Crystal record: Bi3AsTe3 (P21/m)

The starting structure is a calculated one from the Alexandria database (agm005893086).

Our DFT code relaxed the cell in PBEsol, with our DFT code's soft PAW datasets, plane waves to 420 eV, Gaussian smearing of 0.02 eV. That geometry also served for r2SCAN (VASP) and MVS (VASP). A copy was also relaxed with the machine-learned potential PET-OMAD-S.

Computing times, on virtual CPUs of a shared AMD EPYC server
Method | k-points | One run
PBEsol (our DFT code) | 3×6×2 | 56 s on 1 CPU
r2SCAN (VASP) | 3×6×2 | not given
MVS (VASP) | 3×6×2 | not given
HSE06 (our DFT code) | 2×5×2 | 1.7 min on 2 CPUs
PET-OMAD-S | n/a | under 1 s on 1 CPU
One run is the wall time to compute the 14-atom cell from scratch, at fixed geometry with those k-points, plus any analysis of its bands, orbitals and charges, which differs between methods. Semilocal runs correct the energies, forces and stresses of HSE06 (our DFT code) for a coarse k-mesh, and a single run's time leaves them out.

Spin-orbit coupling is left out of the properties listed below, though the crystal holds Bi and Te. MVS is the meta-GGA “made very simple”, a forerunner of SCAN.

Property | Method and value
Band gap (eV) | PBEsol gives 0.00, r2SCAN gives 0.16, MVS gives 0.58
Formation energy (eV/atom) | PBEsol gives −0.092, PET-OMAD-S gives −0.101
Volume per atom (Å³) | PBEsol gives 32.59, PET-OMAD-S gives 32.26
Bulk modulus (GPa) | PBEsol gives 31, PET-OMAD-S gives 30
Harmonic-mean electron mass (m_e) | MVS gives 0.367
Harmonic-mean hole mass (m_e) | MVS gives 0.73
Shear modulus (GPa) | PBEsol gives 17, PET-OMAD-S gives 15

It has no band gap in PBEsol.

At 0 K, PBEsol finds a vibration that is very soft or unstable.

The crystal is monoclinic (P21/m). Its primitive cell in extended XYZ format, in Å:
14
Lattice="8.6456 0 0.1738 0 4.3128 0 -0.3182 0 12.2315" pbc="T T T"
As 0.897 3.235 7.696
As 7.43 1.078 4.71
Te 1.215 3.235 1.603
Te 7.113 1.078 10.802
Te 5.354 3.235 1.556
Te 2.973 1.078 10.849
Te 5.23 3.235 7.799
Te 3.097 1.078 4.607
Bi 0.714 3.235 4.565
Bi 7.614 1.078 7.84
Bi 0.761 3.235 10.657
Bi 7.567 1.078 1.748
Bi 5.272 3.235 4.513
Bi 3.055 1.078 7.892